Relaxed structures: Y2O3

In Y2O3, a fraction x of the Y atoms was replaced by In. Every composition used one cell of 20 atoms with 8 of these sites, and the atoms and the lattice relaxed.

Y7InO12 (Pm), relaxed in PBEsol (VASP):
{"group": "Pm", "cell": {"a": 9.069, "b": 3.36, "c": 9.171, "beta": 107.21}, "sites": [["In", "1a", 0.8165, 0, 0.9884], ["O", "1a", 0.0381, 0, 0.8965], ["O", "1a", 0.0929, 0, 0.4278], ["O", "1a", 0.3933, 0, 0.0484], ["O", "1a", 0.582, 0, 0.4088], ["O", "1a", 0.6974, 0, 0.7537], ["O", "1a", 0.7582, 0, 0.2177], ["O", "1b", 0.2374, 0.5, 0.777], ["O", "1b", 0.3074, 0.5, 0.2569], ["O", "1b", 0.4253, 0.5, 0.5991], ["O", "1b", 0.6009, 0.5, 0.9551], ["O", "1b", 0.9059, 0.5, 0.5622], ["O", "1b", 0.9552, 0.5, 0.0898], ["Y", "1a", 0.0631, 0, 0.6696], ["Y", "1a", 0.3353, 0, 0.416], ["Y", "1a", 0.4538, 0, 0.8196], ["Y", "1b", 0.1801, 0.5, 0.0102], ["Y", "1b", 0.5482, 0.5, 0.1867], ["Y", "1b", 0.6712, 0.5, 0.5922], ["Y", "1b", 0.9377, 0.5, 0.3243]]}

YInO3 (Pm), unstable to distortion according to a learned potential, relaxed in PBEsol (VASP):
{"group": "Pm", "cell": {"a": 8.953, "b": 3.3, "c": 9.139, "beta": 108.11}, "sites": [["In", "1a", 0.4247, 0, 0.8234], ["In", "1b", 0.1908, 0.5, 0.0235], ["In", "1b", 0.6646, 0.5, 0.5825], ["In", "1b", 0.9377, 0.5, 0.325], ["O", "1a", 0.0538, 0, 0.9206], ["O", "1a", 0.0887, 0, 0.4364], ["O", "1a", 0.3968, 0, 0.0512], ["O", "1a", 0.5752, 0, 0.4019], ["O", "1a", 0.7531, 0, 0.2138], ["O", "1a", 0.7649, 0, 0.7262], ["O", "1b", 0.2298, 0.5, 0.7767], ["O", "1b", 0.3107, 0.5, 0.2602], ["O", "1b", 0.4311, 0.5, 0.6056], ["O", "1b", 0.6011, 0.5, 0.933], ["O", "1b", 0.8887, 0.5, 0.5397], ["O", "1b", 0.9609, 0.5, 0.1056], ["Y", "1a", 0.0262, 0, 0.6732], ["Y", "1a", 0.3284, 0, 0.4222], ["Y", "1a", 0.8153, 0, 0.9802], ["Y", "1b", 0.5576, 0.5, 0.1991]]}

YIn3O6 (Pm), unstable to distortion according to a learned potential, relaxed in r2SCAN (VASP):
{"group": "Pm", "cell": {"a": 8.87, "b": 3.279, "c": 9.081, "beta": 107.93}, "sites": [["In", "1a", 0.3325, 0, 0.4157], ["In", "1a", 0.4497, 0, 0.821], ["In", "1a", 0.8184, 0, 0.9865], ["In", "1b", 0.1845, 0.5, 0.018], ["In", "1b", 0.6641, 0.5, 0.5881], ["In", "1b", 0.9396, 0.5, 0.3242], ["O", "1a", 0.0418, 0, 0.904], ["O", "1a", 0.0968, 0, 0.4283], ["O", "1a", 0.3906, 0, 0.0476], ["O", "1a", 0.5775, 0, 0.4058], ["O", "1a", 0.7006, 0, 0.7457], ["O", "1a", 0.7623, 0, 0.2192], ["O", "1b", 0.243, 0.5, 0.7764], ["O", "1b", 0.3067, 0.5, 0.2573], ["O", "1b", 0.4212, 0.5, 0.5919], ["O", "1b", 0.6038, 0.5, 0.9513], ["O", "1b", 0.8938, 0.5, 0.5533], ["O", "1b", 0.9609, 0.5, 0.1004], ["Y", "1a", 0.0593, 0, 0.6698], ["Y", "1b", 0.5531, 0.5, 0.1955]]}

YIn3O6 (Pm), unstable to distortion according to a learned potential, relaxed in PBEsol (VASP):
{"group": "Pm", "cell": {"a": 8.832, "b": 3.276, "c": 9.06, "beta": 107.87}, "sites": [["In", "1a", 0.3324, 0, 0.4148], ["In", "1a", 0.452, 0, 0.8209], ["In", "1a", 0.8187, 0, 0.9876], ["In", "1b", 0.1844, 0.5, 0.0167], ["In", "1b", 0.6637, 0.5, 0.5877], ["In", "1b", 0.9387, 0.5, 0.3249], ["O", "1a", 0.0395, 0, 0.9024], ["O", "1a", 0.0962, 0, 0.4284], ["O", "1a", 0.3909, 0, 0.0471], ["O", "1a", 0.5785, 0, 0.4047], ["O", "1a", 0.6948, 0, 0.7465], ["O", "1a", 0.7612, 0, 0.2192], ["O", "1b", 0.2432, 0.5, 0.7756], ["O", "1b", 0.3085, 0.5, 0.2562], ["O", "1b", 0.4197, 0.5, 0.5902], ["O", "1b", 0.6052, 0.5, 0.9544], ["O", "1b", 0.8953, 0.5, 0.5562], ["O", "1b", 0.9626, 0.5, 0.1013], ["Y", "1a", 0.0618, 0, 0.6699], ["Y", "1b", 0.5527, 0.5, 0.1954]]}

In2O3 (P21/m), unstable to distortion according to a learned potential, relaxed in r2SCAN (VASP):
{"group": "P2_1/m", "cell": {"a": 8.833, "b": 3.236, "c": 8.945, "beta": 107.7}, "sites": [["In", "2e", 0.0649, 0.25, 0.6698], ["In", "2e", 0.1823, 0.75, 0.0118], ["In", "2e", 0.3326, 0.25, 0.4142], ["In", "2e", 0.452, 0.25, 0.8149], ["O", "2e", 0.0352, 0.25, 0.8947], ["O", "2e", 0.0982, 0.25, 0.4367], ["O", "2e", 0.2398, 0.75, 0.7781], ["O", "2e", 0.3076, 0.75, 0.2535], ["O", "2e", 0.3923, 0.25, 0.0439], ["O", "2e", 0.4216, 0.75, 0.5949]]}

In2O3 (P21/m), unstable to distortion according to a learned potential, relaxed in PBEsol (VASP):
{"group": "P2_1/m", "cell": {"a": 8.806, "b": 3.239, "c": 8.93, "beta": 107.5}, "sites": [["In", "2e", 0.0654, 0.25, 0.6695], ["In", "2e", 0.1821, 0.75, 0.011], ["In", "2e", 0.3331, 0.25, 0.414], ["In", "2e", 0.4526, 0.25, 0.8153], ["O", "2e", 0.0338, 0.25, 0.8942], ["O", "2e", 0.098, 0.25, 0.4362], ["O", "2e", 0.2398, 0.75, 0.7783], ["O", "2e", 0.3099, 0.75, 0.2529], ["O", "2e", 0.3913, 0.25, 0.0422], ["O", "2e", 0.4206, 0.75, 0.5943]]}
